Relaxed structures from a DFT study of Y on Mo's site in MoSe2 (P63/mmc)

They can include metastable forms and reference structures, such as a clean host or a free molecule. Learned potentials proposed many of the starting structures, and made any amorphous part.

A periodic cell (Mo37Se76Y, charge -3), relaxed in r2SCAN+rVV10:
114
Lattice="-11.5687 -8.5875 0 -13.2214 5.725 0 -6.6107 0 -13.0926" pbc="T T T"
Se -16.368 -7.727 -11.557
Se -18.182 -4.584 -11.56
Se -8.427 0.858 -11.559
Se -24.762 -4.784 -11.481
Se -21.46 -4.785 -11.455
Se -14.903 -4.79 -11.454
Se -26.386 -1.935 -11.487
Se -23.112 -1.914 -11.479
Se -16.525 -1.852 -11.489
Se -13.249 -1.931 -11.481
Se -9.97 -1.948 -11.487
Se -19.842 -1.847 -11.487
Se -24.811 0.931 -11.479
Se -11.623 0.927 -11.487
Se -21.498 0.979 -11.48
Se -18.186 0.984 -11.48
Se -14.875 0.953 -11.489
Se -19.836 3.845 -11.455
Se -16.48 3.784 -11.487
Y -18.183 -6.68 -9.82
Mo -14.787 -6.72 -9.819
Mo -26.406 -3.839 -9.819
Mo -23.119 -3.823 -9.82
Mo -13.239 -3.834 -9.819
Mo -19.847 -3.723 -9.82
Mo -16.517 -3.721 -9.82
Mo -24.762 -0.977 -9.819
Mo -11.61 -0.98 -9.819
Mo -8.344 -1.017 -9.82
Mo -21.484 -0.918 -9.819
Mo -18.182 -0.913 -9.82
Mo -14.879 -0.934 -9.82
Mo -23.175 1.891 -9.819
Mo -19.84 1.927 -9.82
Mo -16.508 1.898 -9.82
Mo -13.242 1.894 -9.819
Mo -10.007 1.871 -9.82
Mo -18.106 4.711 -9.82
Se -21.459 -4.785 -8.184
Se -14.903 -4.79 -8.184
Se -11.589 -4.794 -8.159
Se -26.386 -1.935 -8.152
Se -23.111 -1.914 -8.16
Se -16.525 -1.852 -8.15
Se -13.249 -1.93 -8.157
Se -9.97 -1.947 -8.152
Se -19.841 -1.847 -8.153
Se -11.622 0.928 -8.152
Se -21.497 0.979 -8.159
Se -18.186 0.984 -8.16
Se -19.836 3.845 -8.185
Se -16.48 3.784 -8.152
Se -13.193 3.804 -8.158
Se -16.368 -7.727 -8.082
Se -18.181 -4.584 -8.081
Se -8.426 0.859 -8.081
Se -14.875 0.952 -8.15
Se -18.178 -6.679 -4.944
Se -14.871 -6.678 -4.936
Se -11.568 -6.679 -4.927
Se -23.137 -3.814 -4.934
Se -19.836 -3.816 -4.936
Se -16.524 -3.816 -4.938
Se -13.22 -3.817 -4.934
Se -9.918 -3.818 -4.932
Se -21.486 -0.955 -4.932
Se -18.18 -0.954 -4.934
Se -14.872 -0.954 -4.933
Se -11.568 -0.955 -4.935
Se -8.262 -0.957 -4.937
Se -4.958 -0.956 -4.937
Se -19.832 1.909 -4.936
Se -16.527 1.909 -4.933
Se -13.221 1.909 -4.935
Se -9.917 1.912 -4.937
Se -14.874 4.773 -4.934
Mo -13.221 -7.633 -3.268
Mo -21.486 -4.769 -3.27
Mo -18.178 -4.769 -3.28
Mo -14.874 -4.769 -3.274
Mo -11.568 -4.77 -3.267
Mo -8.262 -4.77 -3.274
Mo -23.136 -1.908 -3.266
Mo -19.832 -1.908 -3.272
Mo -16.526 -1.909 -3.274
Mo -13.22 -1.909 -3.272
Mo -9.914 -1.908 -3.273
Mo -6.609 -1.909 -3.272
Mo -18.179 0.955 -3.272
Mo -14.873 0.956 -3.273
Mo -11.568 0.955 -3.275
Mo -8.262 0.954 -3.28
Mo -4.956 0.955 -3.278
Mo -16.526 3.818 -3.273
Mo -13.22 3.817 -3.274
Se -14.877 -6.677 -1.611
Se -11.569 -6.679 -1.602
Se -23.139 -3.818 -1.608
Se -19.83 -3.817 -1.612
Se -16.527 -3.817 -1.612
Se -13.224 -3.816 -1.608
Se -9.913 -3.815 -1.609
Se -6.611 -3.817 -1.609
Se -21.482 -0.952 -1.608
Se -18.178 -0.954 -1.612
Se -14.874 -0.954 -1.613
Se -11.567 -0.953 -1.611
Se -8.262 -0.952 -1.614
Se -4.957 -0.952 -1.612
Se -16.526 1.909 -1.612
Se -13.22 1.909 -1.61
Se -9.914 1.907 -1.615
Se -6.61 1.909 -1.619
Se -14.873 4.769 -1.61

A periodic cell (Mo37Se76Y, charge -2, atomic moments summing to 0.8 μB), relaxed in r2SCAN+rVV10:
114
Lattice="-11.5687 -8.5875 0 -13.2214 5.725 0 -6.6107 0 -13.0926" pbc="T T T"
Se -16.341 -7.733 -11.539
Se -24.744 -4.781 -11.482
Se -21.441 -4.785 -11.452
Se -14.888 -4.789 -11.454
Se -18.168 -4.57 -11.534
Se -9.965 -1.955 -11.486
Se -26.362 -1.935 -11.484
Se -23.096 -1.913 -11.48
Se -13.237 -1.932 -11.482
Se -19.832 -1.83 -11.486
Se -16.507 -1.84 -11.487
Se -24.799 0.931 -11.48
Se -11.623 0.926 -11.485
Se -8.427 0.851 -11.535
Se -21.485 0.983 -11.48
Se -18.174 0.989 -11.481
Se -14.862 0.955 -11.491
Se -19.822 3.848 -11.454
Se -16.459 3.777 -11.484
Y -18.164 -6.685 -9.812
Mo -14.767 -6.721 -9.817
Mo -26.386 -3.84 -9.818
Mo -23.1 -3.822 -9.818
Mo -13.228 -3.835 -9.818
Mo -19.827 -3.705 -9.817
Mo -16.504 -3.712 -9.817
Mo -24.743 -0.974 -9.818
Mo -11.601 -0.982 -9.819
Mo -8.341 -1.02 -9.818
Mo -21.475 -0.913 -9.818
Mo -18.169 -0.905 -9.819
Mo -14.86 -0.929 -9.819
Mo -23.164 1.888 -9.818
Mo -19.827 1.932 -9.818
Mo -16.494 1.894 -9.819
Mo -13.233 1.9 -9.819
Mo -10.002 1.861 -9.818
Mo -18.083 4.709 -9.817
Se -21.442 -4.784 -8.183
Se -14.887 -4.789 -8.181
Se -11.577 -4.794 -8.157
Se -9.965 -1.956 -8.151
Se -26.36 -1.936 -8.153
Se -23.096 -1.912 -8.156
Se -13.237 -1.931 -8.156
Se -19.831 -1.829 -8.151
Se -16.506 -1.839 -8.15
Se -11.624 0.926 -8.152
Se -21.485 0.983 -8.157
Se -18.173 0.989 -8.157
Se -19.822 3.847 -8.182
Se -16.457 3.776 -8.152
Se -13.175 3.806 -8.155
Se -16.336 -7.735 -8.093
Se -18.167 -4.565 -8.098
Se -8.431 0.849 -8.097
Se -14.862 0.954 -8.146
Se -18.179 -6.679 -4.942
Se -14.87 -6.678 -4.933
Se -11.568 -6.679 -4.926
Se -23.136 -3.814 -4.932
Se -19.835 -3.815 -4.935
Se -16.523 -3.816 -4.935
Se -13.22 -3.818 -4.931
Se -9.918 -3.818 -4.93
Se -21.486 -0.954 -4.931
Se -18.179 -0.955 -4.934
Se -14.872 -0.954 -4.932
Se -11.568 -0.954 -4.933
Se -8.263 -0.957 -4.935
Se -4.958 -0.956 -4.935
Se -19.832 1.909 -4.935
Se -16.527 1.908 -4.932
Se -13.222 1.909 -4.932
Se -9.918 1.911 -4.935
Se -14.874 4.773 -4.932
Mo -13.221 -7.633 -3.267
Mo -21.485 -4.769 -3.271
Mo -18.178 -4.769 -3.278
Mo -14.873 -4.77 -3.272
Mo -11.568 -4.77 -3.266
Mo -8.262 -4.77 -3.272
Mo -23.136 -1.908 -3.266
Mo -19.831 -1.907 -3.272
Mo -16.525 -1.908 -3.273
Mo -13.22 -1.909 -3.271
Mo -9.915 -1.908 -3.272
Mo -6.609 -1.909 -3.272
Mo -18.179 0.955 -3.273
Mo -14.873 0.955 -3.272
Mo -11.569 0.955 -3.272
Mo -8.263 0.954 -3.279
Mo -4.957 0.954 -3.278
Mo -16.526 3.817 -3.272
Mo -13.22 3.817 -3.273
Se -14.877 -6.678 -1.611
Se -11.569 -6.679 -1.603
Se -23.138 -3.818 -1.608
Se -19.83 -3.817 -1.613
Se -16.527 -3.817 -1.612
Se -13.223 -3.816 -1.608
Se -9.913 -3.815 -1.609
Se -6.61 -3.817 -1.61
Se -21.482 -0.952 -1.609
Se -18.178 -0.954 -1.612
Se -14.874 -0.954 -1.612
Se -11.568 -0.954 -1.611
Se -8.262 -0.952 -1.614
Se -4.958 -0.953 -1.613
Se -16.527 1.908 -1.612
Se -13.221 1.91 -1.61
Se -9.914 1.908 -1.615
Se -6.611 1.909 -1.619
Se -14.874 4.769 -1.609

A periodic cell (Mo17Se36Y, charge +1), relaxed in HSE06:
54
Lattice="9.916 0 0 4.958 8.5875 0 0 0 13.0926" pbc="T T T"
Se 8.297 6.682 1.542
Se 1.849 0.827 1.586
Se 4.979 0.926 1.581
Se 8.108 0.865 1.569
Se 9.911 4.042 1.578
Se 11.541 6.718 1.585
Se 3.251 3.784 1.681
Se 6.609 3.814 1.651
Se 4.959 6.702 1.663
Mo 3.433 1.802 3.276
Mo 6.528 1.875 3.271
Y 9.908 1.906 3.277
Mo 4.946 4.766 3.272
Mo 8.202 4.902 3.273
Mo 11.528 4.931 3.272
Mo 6.747 7.504 3.273
Mo 9.9 7.631 3.273
Mo 13.131 7.587 3.274
Se 3.252 3.786 4.866
Se 6.61 3.813 4.895
Se 4.959 6.701 4.881
Se 1.85 0.828 4.963
Se 4.984 0.925 4.966
Se 8.107 0.861 4.979
Se 9.912 4.046 4.97
Se 8.298 6.68 5.004
Se 11.542 6.716 4.96
Se 3.307 1.907 8.186
Se 6.611 1.91 8.187
Se 9.918 1.907 8.183
Se 4.955 4.77 8.184
Se 8.262 4.769 8.188
Se 11.571 4.771 8.185
Se 6.611 7.633 8.19
Se 9.919 7.636 8.189
Se 13.222 7.633 8.187
Mo 1.658 0.959 9.822
Mo 4.963 0.96 9.821
Mo 8.269 0.959 9.821
Mo 3.309 3.821 9.82
Mo 6.612 3.821 9.822
Mo 9.922 3.82 9.819
Mo 4.961 6.682 9.819
Mo 8.268 6.683 9.821
Mo 11.575 6.683 9.82
Se 3.307 1.91 11.456
Se 6.611 1.91 11.455
Se 9.917 1.909 11.458
Se 4.954 4.771 11.457
Se 8.264 4.77 11.451
Se 11.569 4.773 11.455
Se 6.609 7.633 11.453
Se 9.919 7.635 11.453
Se 13.222 7.633 11.454

A periodic cell (Mo17Se36Y, charge -1), relaxed in HSE06:
54
Lattice="9.916 0 0 4.958 8.5875 0 0 0 13.0926" pbc="T T T"
Se 1.821 0.857 1.551
Se 4.97 0.934 1.596
Se 8.116 0.872 1.561
Se 9.916 4.017 1.556
Se 8.282 6.698 1.593
Se 11.556 6.709 1.597
Se 3.274 3.801 1.672
Se 6.624 3.811 1.659
Se 4.957 6.689 1.654
Mo 3.392 1.833 3.27
Mo 6.541 1.869 3.27
Y 9.924 1.905 3.27
Mo 4.954 4.766 3.27
Mo 8.247 4.875 3.27
Mo 11.548 4.888 3.27
Mo 6.675 7.566 3.269
Mo 9.915 7.636 3.27
Mo 13.165 7.59 3.27
Se 4.971 0.933 4.944
Se 3.274 3.8 4.868
Se 6.624 3.811 4.881
Se 4.958 6.688 4.886
Se 8.282 6.697 4.947
Se 11.557 6.708 4.942
Se 1.822 0.857 4.988
Se 8.117 0.87 4.979
Se 9.916 4.015 4.984
Se 3.307 1.91 8.18
Se 6.611 1.91 8.18
Se 9.917 1.909 8.177
Se 4.957 4.771 8.176
Se 8.261 4.771 8.18
Se 11.57 4.772 8.179
Se 6.609 7.633 8.181
Se 9.916 7.635 8.181
Se 13.223 7.634 8.179
Mo 1.657 0.958 9.816
Mo 4.962 0.959 9.816
Mo 8.268 0.959 9.816
Mo 3.31 3.821 9.816
Mo 6.612 3.821 9.816
Mo 9.92 3.821 9.816
Mo 4.961 6.68 9.816
Mo 8.266 6.683 9.816
Mo 11.574 6.683 9.815
Se 3.306 1.909 11.453
Se 6.612 1.909 11.453
Se 9.917 1.909 11.454
Se 4.957 4.77 11.455
Se 8.262 4.771 11.451
Se 11.571 4.772 11.452
Se 6.609 7.632 11.452
Se 9.917 7.633 11.451
Se 13.223 7.633 11.451

A periodic cell (Mo17Se36Y, charge -2, net moment 1 μB), relaxed in HSE06:
54
Lattice="9.916 0 0 4.958 8.5875 0 0 0 13.0926" pbc="T T T"
Se 1.812 0.865 1.546
Se 4.955 0.946 1.615
Se 8.12 0.867 1.562
Se 9.924 3.989 1.562
Se 8.294 6.7 1.607
Se 11.566 6.68 1.617
Se 3.319 3.818 1.655
Se 6.649 3.81 1.662
Se 4.973 6.697 1.656
Mo 3.362 1.89 3.271
Mo 6.544 1.866 3.271
Y 9.942 1.89 3.275
Mo 4.983 4.773 3.271
Mo 11.589 4.822 3.272
Mo 8.281 4.87 3.272
Mo 6.684 7.582 3.272
Mo 9.921 7.631 3.271
Mo 13.175 7.585 3.272
Se 4.956 0.944 4.927
Se 3.319 3.818 4.888
Se 6.649 3.809 4.88
Se 4.974 6.696 4.888
Se 8.295 6.7 4.936
Se 11.567 6.679 4.925
Se 1.816 0.863 4.998
Se 8.117 0.864 4.983
Se 9.925 3.991 4.985
Se 3.306 1.911 8.177
Se 6.61 1.91 8.177
Se 9.916 1.91 8.175
Se 4.959 4.773 8.174
Se 8.262 4.772 8.177
Se 11.57 4.772 8.176
Se 6.609 7.634 8.177
Se 9.916 7.636 8.177
Se 13.222 7.635 8.176
Mo 1.657 0.959 9.815
Mo 4.961 0.96 9.816
Mo 8.267 0.959 9.815
Mo 3.31 3.822 9.815
Mo 6.613 3.822 9.815
Mo 9.92 3.822 9.815
Mo 4.962 6.682 9.815
Mo 8.266 6.683 9.815
Mo 11.573 6.683 9.814
Se 3.305 1.91 11.454
Se 6.611 1.909 11.454
Se 9.917 1.909 11.455
Se 4.959 4.772 11.456
Se 8.262 4.772 11.453
Se 11.57 4.772 11.453
Se 6.61 7.634 11.453
Se 9.917 7.634 11.453
Se 13.222 7.634 11.453

A periodic cell (Mo17Se36Y, charge -3), relaxed in HSE06:
54
Lattice="9.916 0 0 4.958 8.5875 0 0 0 13.0926" pbc="T T T"
Se 1.806 0.882 1.543
Se 8.134 0.881 1.54
Se 9.929 3.987 1.544
Se 4.974 0.951 1.61
Se 8.287 6.694 1.634
Se 11.572 6.697 1.615
Se 3.305 3.817 1.663
Se 6.632 3.821 1.657
Se 4.971 6.698 1.659
Mo 3.374 1.876 3.273
Mo 6.558 1.889 3.271
Y 9.92 1.906 3.273
Mo 4.969 4.777 3.273
Mo 8.272 4.828 3.272
Mo 11.574 4.842 3.272
Mo 6.665 7.609 3.274
Mo 9.932 7.644 3.273
Mo 13.181 7.597 3.274
Se 4.975 0.95 4.935
Se 3.304 3.817 4.882
Se 6.634 3.82 4.885
Se 4.972 6.697 4.888
Se 8.287 6.693 4.911
Se 11.573 6.696 4.93
Se 1.807 0.881 5.002
Se 8.136 0.881 5.003
Se 9.929 3.986 5.001
Se 3.32 1.917 8.178
Se 6.624 1.917 8.179
Se 9.93 1.918 8.176
Se 4.971 4.78 8.173
Se 8.275 4.778 8.179
Se 11.583 4.779 8.178
Se 6.622 7.64 8.178
Se 9.928 7.642 8.179
Se 13.236 7.643 8.177
Mo 1.67 0.965 9.818
Mo 4.975 0.966 9.82
Mo 8.281 0.966 9.819
Mo 3.324 3.829 9.819
Mo 6.624 3.829 9.819
Mo 9.933 3.829 9.82
Mo 4.974 6.687 9.819
Mo 8.278 6.689 9.819
Mo 11.587 6.69 9.818
Se 3.319 1.917 11.46
Se 6.626 1.916 11.46
Se 9.931 1.916 11.461
Se 4.972 4.778 11.464
Se 8.274 4.778 11.459
Se 11.584 4.78 11.459
Se 6.623 7.64 11.459
Se 9.93 7.64 11.459
Se 13.236 7.641 11.459

A periodic cell (Mo17Se36Y, charge -1), relaxed in HSE06:
54
Lattice="9.916 0 0 4.958 8.5875 0 0 0 13.0926" pbc="T T T"
Se 1.814 0.857 1.573
Se 4.949 0.949 1.622
Se 8.089 0.854 1.56
Se 3.312 3.824 1.649
Se 9.912 4.006 1.579
Se 8.291 6.693 1.601
Se 11.55 6.677 1.617
Se 6.632 3.815 1.654
Se 4.963 6.709 1.655
Mo 3.352 1.895 3.269
Mo 6.537 1.884 3.271
Y 9.896 1.891 3.268
Mo 4.971 4.783 3.27
Mo 11.578 4.824 3.271
Mo 8.261 4.865 3.271
Mo 6.697 7.582 3.268
Mo 9.91 7.629 3.27
Mo 13.153 7.579 3.269
Se 4.948 0.947 4.918
Se 3.313 3.823 4.891
Se 6.632 3.814 4.887
Se 4.964 6.709 4.884
Se 8.29 6.694 4.938
Se 11.553 6.677 4.923
Se 1.814 0.855 4.963
Se 8.09 0.853 4.979
Se 9.912 4.003 4.963
Se 3.307 1.909 8.179
Se 6.611 1.909 8.179
Se 9.917 1.909 8.178
Se 4.959 4.772 8.178
Se 8.263 4.771 8.18
Se 11.57 4.771 8.178
Se 6.611 7.634 8.181
Se 9.918 7.636 8.179
Se 13.222 7.633 8.179
Mo 1.658 0.958 9.817
Mo 4.962 0.96 9.816
Mo 8.267 0.958 9.816
Mo 3.31 3.821 9.816
Mo 6.614 3.821 9.816
Mo 9.921 3.821 9.815
Mo 4.962 6.682 9.816
Mo 8.268 6.683 9.816
Mo 11.574 6.683 9.816
Se 3.306 1.909 11.454
Se 6.61 1.909 11.453
Se 9.916 1.909 11.454
Se 4.959 4.772 11.454
Se 8.263 4.772 11.451
Se 11.571 4.772 11.452
Se 6.611 7.633 11.453
Se 9.918 7.635 11.453
Se 13.222 7.633 11.453

A periodic cell (Mo17Se36Y, charge +1, net moment 2 μB), relaxed in HSE06:
54
Lattice="9.916 0 0 4.958 8.5875 0 0 0 13.0926" pbc="T T T"
Se 1.821 0.852 1.559
Se 4.963 0.933 1.599
Se 8.11 0.862 1.556
Se 9.914 4.019 1.558
Se 8.289 6.697 1.594
Se 11.553 6.697 1.597
Se 3.288 3.807 1.658
Se 6.629 3.809 1.66
Se 4.961 6.697 1.662
Mo 3.381 1.855 3.273
Mo 6.528 1.857 3.27
Y 9.912 1.907 3.271
Mo 4.951 4.765 3.272
Mo 8.263 4.873 3.271
Mo 11.561 4.867 3.271
Mo 6.698 7.582 3.273
Mo 9.917 7.635 3.272
Mo 13.134 7.585 3.274
Se 4.963 0.936 4.944
Se 3.287 3.81 4.885
Se 6.629 3.812 4.882
Se 4.96 6.699 4.882
Se 8.289 6.698 4.949
Se 11.551 6.699 4.946
Se 1.817 0.856 4.985
Se 8.109 0.866 4.986
Se 9.913 4.023 4.982
Se 3.306 1.906 8.182
Se 6.611 1.907 8.182
Se 9.917 1.907 8.181
Se 4.958 4.77 8.181
Se 8.263 4.769 8.182
Se 11.57 4.77 8.181
Se 6.611 7.633 8.184
Se 9.917 7.634 8.183
Se 13.222 7.633 8.182
Mo 1.659 0.96 9.816
Mo 4.964 0.959 9.815
Mo 8.268 0.959 9.814
Mo 3.31 3.821 9.814
Mo 6.615 3.821 9.814
Mo 9.922 3.822 9.812
Mo 4.963 6.683 9.814
Mo 8.268 6.684 9.814
Mo 11.574 6.684 9.813
Se 3.305 1.91 11.448
Se 6.61 1.909 11.447
Se 9.915 1.911 11.448
Se 4.957 4.771 11.447
Se 8.264 4.772 11.445
Se 11.567 4.773 11.446
Se 6.609 7.634 11.447
Se 9.916 7.634 11.446
Se 13.22 7.634 11.446

A periodic cell (Mo17Se36Y, net moment 1 μB), relaxed in HSE06:
54
Lattice="9.916 0 0 4.958 8.5875 0 0 0 13.0926" pbc="T T T"
Se 1.827 0.85 1.556
Se 4.964 0.936 1.597
Se 8.109 0.866 1.557
Se 9.908 4.017 1.561
Se 8.292 6.694 1.583
Se 11.547 6.696 1.598
Se 3.284 3.808 1.658
Se 6.624 3.816 1.654
Se 4.96 6.703 1.659
Mo 3.387 1.856 3.27
Mo 6.532 1.869 3.27
Y 9.922 1.901 3.27
Mo 4.955 4.773 3.27
Mo 8.253 4.876 3.271
Mo 11.555 4.866 3.27
Mo 6.71 7.567 3.269
Mo 9.911 7.633 3.27
Mo 13.137 7.589 3.27
Se 4.964 0.935 4.943
Se 3.284 3.807 4.882
Se 6.624 3.815 4.886
Se 4.962 6.703 4.881
Se 11.548 6.695 4.942
Se 1.829 0.849 4.982
Se 8.11 0.865 4.983
Se 9.908 4.015 4.981
Se 8.292 6.694 4.957
Se 3.306 1.909 8.181
Se 6.611 1.91 8.181
Se 9.917 1.909 8.178
Se 4.957 4.771 8.178
Se 8.262 4.771 8.181
Se 11.57 4.771 8.18
Se 6.61 7.633 8.182
Se 9.917 7.635 8.182
Se 13.222 7.634 8.181
Mo 1.657 0.958 9.816
Mo 4.962 0.96 9.816
Mo 8.268 0.959 9.816
Mo 3.31 3.821 9.816
Mo 6.612 3.821 9.816
Mo 9.92 3.821 9.815
Mo 4.961 6.681 9.816
Mo 8.267 6.683 9.816
Mo 11.574 6.683 9.816
Se 8.262 4.771 11.449
Se 9.918 7.634 11.45
Se 3.306 1.91 11.452
Se 6.611 1.91 11.451
Se 9.917 1.909 11.453
Se 4.957 4.771 11.453
Se 11.57 4.772 11.451
Se 6.61 7.632 11.45
Se 13.222 7.633 11.45

A periodic cell (Mo17Se36Y, charge +1), relaxed in DD-RSH-CAM:
54
Lattice="9.916 0 0 4.958 8.5875 0 0 0 13.0926" pbc="T T T"
Se 8.297 6.682 1.542
Se 1.845 0.826 1.581
Se 4.976 0.931 1.592
Se 8.11 0.865 1.564
Se 6.61 3.816 1.648
Se 9.907 4.037 1.571
Se 11.544 6.712 1.593
Se 3.258 3.788 1.677
Se 4.962 6.702 1.659
Mo 3.417 1.813 3.278
Mo 6.536 1.88 3.27
Y 9.907 1.903 3.277
Mo 4.945 4.769 3.272
Mo 8.204 4.898 3.272
Mo 11.526 4.912 3.272
Mo 6.745 7.506 3.272
Mo 9.897 7.628 3.273
Mo 13.14 7.59 3.274
Se 3.258 3.792 4.87
Se 6.61 3.816 4.897
Se 4.961 6.702 4.885
Se 1.845 0.827 4.969
Se 4.981 0.93 4.956
Se 8.108 0.862 4.984
Se 9.908 4.042 4.976
Se 8.297 6.679 5.004
Se 11.545 6.713 4.951
Se 3.308 1.906 8.185
Se 6.611 1.909 8.187
Se 9.918 1.907 8.183
Se 4.955 4.769 8.184
Se 8.262 4.768 8.188
Se 11.571 4.77 8.184
Se 6.612 7.633 8.189
Se 9.919 7.636 8.189
Se 13.222 7.633 8.186
Mo 1.659 0.959 9.822
Mo 4.962 0.961 9.822
Mo 8.27 0.96 9.821
Mo 3.309 3.821 9.82
Mo 6.612 3.821 9.822
Mo 9.922 3.82 9.819
Mo 4.961 6.682 9.819
Mo 8.268 6.684 9.821
Mo 11.575 6.682 9.82
Se 3.305 1.911 11.457
Se 6.611 1.91 11.455
Se 9.917 1.91 11.458
Se 4.954 4.771 11.457
Se 8.264 4.771 11.451
Se 11.568 4.773 11.456
Se 6.609 7.633 11.454
Se 9.919 7.635 11.453
Se 13.221 7.634 11.454

A periodic cell (Mo17Se36Y, charge -1), relaxed in DD-RSH-CAM:
54
Lattice="9.916 0 0 4.958 8.5875 0 0 0 13.0926" pbc="T T T"
Se 1.821 0.857 1.547
Se 4.971 0.935 1.595
Se 8.116 0.872 1.557
Se 9.916 4.018 1.553
Se 8.282 6.697 1.592
Se 11.556 6.709 1.597
Se 3.273 3.801 1.672
Se 6.624 3.811 1.658
Se 4.957 6.69 1.654
Mo 3.391 1.832 3.27
Mo 6.543 1.869 3.27
Y 9.924 1.907 3.269
Mo 4.953 4.766 3.27
Mo 8.247 4.873 3.271
Mo 11.546 4.888 3.27
Mo 6.677 7.568 3.269
Mo 9.914 7.636 3.27
Mo 13.164 7.593 3.27
Se 4.972 0.933 4.945
Se 3.274 3.8 4.868
Se 6.624 3.811 4.882
Se 4.958 6.689 4.886
Se 8.282 6.696 4.948
Se 11.558 6.708 4.943
Se 1.823 0.856 4.991
Se 8.117 0.87 4.983
Se 9.916 4.016 4.988
Se 3.306 1.909 8.179
Se 6.611 1.909 8.179
Se 9.917 1.909 8.177
Se 4.957 4.771 8.175
Se 8.261 4.771 8.179
Se 11.57 4.771 8.178
Se 6.609 7.633 8.18
Se 9.916 7.635 8.18
Se 13.223 7.634 8.178
Mo 1.657 0.958 9.816
Mo 4.962 0.96 9.816
Mo 8.268 0.959 9.816
Mo 3.31 3.821 9.816
Mo 6.612 3.821 9.816
Mo 9.92 3.821 9.816
Mo 4.961 6.68 9.816
Mo 8.266 6.683 9.816
Mo 11.574 6.683 9.815
Se 3.306 1.909 11.454
Se 6.612 1.909 11.454
Se 9.917 1.909 11.455
Se 4.957 4.77 11.456
Se 8.262 4.77 11.452
Se 11.57 4.772 11.453
Se 6.609 7.632 11.453
Se 9.917 7.633 11.452
Se 13.223 7.633 11.452

A periodic cell (Mo17Se36Y, charge -2, net moment 1 μB), relaxed in DD-RSH-CAM:
54
Lattice="9.916 0 0 4.958 8.5875 0 0 0 13.0926" pbc="T T T"
Se 1.813 0.865 1.544
Se 4.957 0.946 1.615
Se 8.12 0.867 1.558
Se 9.924 3.99 1.558
Se 8.295 6.698 1.606
Se 11.566 6.679 1.617
Se 3.318 3.818 1.655
Se 6.648 3.81 1.661
Se 4.974 6.699 1.657
Mo 3.362 1.887 3.271
Mo 6.546 1.867 3.271
Y 9.939 1.893 3.275
Mo 4.983 4.774 3.271
Mo 11.585 4.822 3.271
Mo 8.28 4.866 3.272
Mo 6.688 7.584 3.271
Mo 9.921 7.63 3.271
Mo 13.172 7.587 3.272
Se 4.957 0.944 4.928
Se 3.318 3.818 4.888
Se 6.648 3.809 4.882
Se 4.974 6.698 4.887
Se 8.296 6.698 4.937
Se 11.567 6.679 4.926
Se 1.818 0.863 5
Se 8.117 0.863 4.987
Se 9.925 3.992 4.989
Se 3.306 1.911 8.176
Se 6.61 1.91 8.176
Se 9.916 1.91 8.174
Se 4.959 4.772 8.173
Se 8.262 4.772 8.176
Se 11.569 4.771 8.175
Se 6.609 7.633 8.177
Se 9.916 7.636 8.177
Se 13.222 7.635 8.175
Mo 1.657 0.959 9.815
Mo 4.961 0.96 9.816
Mo 8.267 0.959 9.815
Mo 3.311 3.822 9.815
Mo 6.613 3.822 9.815
Mo 9.92 3.822 9.815
Mo 4.962 6.682 9.815
Mo 8.266 6.683 9.815
Mo 11.573 6.683 9.814
Se 3.305 1.91 11.455
Se 6.611 1.909 11.455
Se 9.917 1.909 11.456
Se 4.959 4.771 11.458
Se 8.262 4.771 11.454
Se 11.57 4.772 11.454
Se 6.61 7.634 11.454
Se 9.917 7.634 11.454
Se 13.222 7.633 11.454

A periodic cell (Mo17Se36Y, charge -3), relaxed in DD-RSH-CAM:
54
Lattice="9.916 0 0 4.958 8.5875 0 0 0 13.0926" pbc="T T T"
Se 1.807 0.881 1.54
Se 8.133 0.881 1.537
Se 9.929 3.989 1.541
Se 4.974 0.951 1.609
Se 8.287 6.695 1.634
Se 11.572 6.698 1.614
Se 3.304 3.816 1.665
Se 6.633 3.82 1.658
Se 4.972 6.699 1.66
Mo 3.373 1.872 3.273
Mo 6.559 1.885 3.271
Y 9.919 1.906 3.273
Mo 4.969 4.777 3.273
Mo 8.275 4.829 3.272
Mo 11.57 4.843 3.272
Mo 6.667 7.611 3.274
Mo 9.932 7.643 3.273
Mo 13.179 7.599 3.274
Se 4.976 0.949 4.936
Se 3.303 3.816 4.881
Se 6.635 3.82 4.884
Se 4.972 6.698 4.888
Se 8.287 6.693 4.912
Se 11.573 6.697 4.932
Se 1.808 0.88 5.005
Se 8.136 0.881 5.006
Se 9.929 3.987 5.004
Se 3.32 1.917 8.178
Se 6.624 1.917 8.178
Se 9.93 1.918 8.175
Se 4.971 4.78 8.172
Se 8.275 4.778 8.178
Se 11.583 4.779 8.177
Se 6.622 7.64 8.178
Se 9.928 7.642 8.178
Se 13.236 7.643 8.176
Mo 1.67 0.965 9.818
Mo 4.975 0.967 9.82
Mo 8.281 0.966 9.819
Mo 3.325 3.829 9.819
Mo 6.624 3.829 9.819
Mo 9.933 3.83 9.82
Mo 4.974 6.687 9.819
Mo 8.278 6.689 9.819
Mo 11.587 6.69 9.818
Se 3.319 1.916 11.461
Se 6.626 1.916 11.462
Se 9.931 1.916 11.462
Se 4.972 4.778 11.466
Se 8.274 4.778 11.46
Se 11.584 4.779 11.46
Se 6.622 7.64 11.46
Se 9.93 7.639 11.46
Se 13.236 7.641 11.459
